Relaxed structures: TaWMo2Se8

In TaWMo2Se8, every W atom was replaced by V or Sn. Each began in the structure of TaWMo2Se8, and the atoms and the lattice relaxed within its symmetry.

TaSnMo2Se8 (P-6m2), relaxed in PBE+D3(BJ) (VASP):
{"group": "P-6m2", "cell": {"a": 3.397, "c": 25.684}, "sites": [["Mo", "2h", "1/3", "2/3", 0.2457], ["Se", "2g", 0, 0, 0.1821], ["Se", "2g", 0, 0, 0.3093], ["Se", "2h", "1/3", "2/3", 0.0658], ["Se", "2h", "1/3", "2/3", 0.4259], ["Sn", "1b", 0, 0, 0.5], ["Ta", "1a", 0, 0, 0]]}
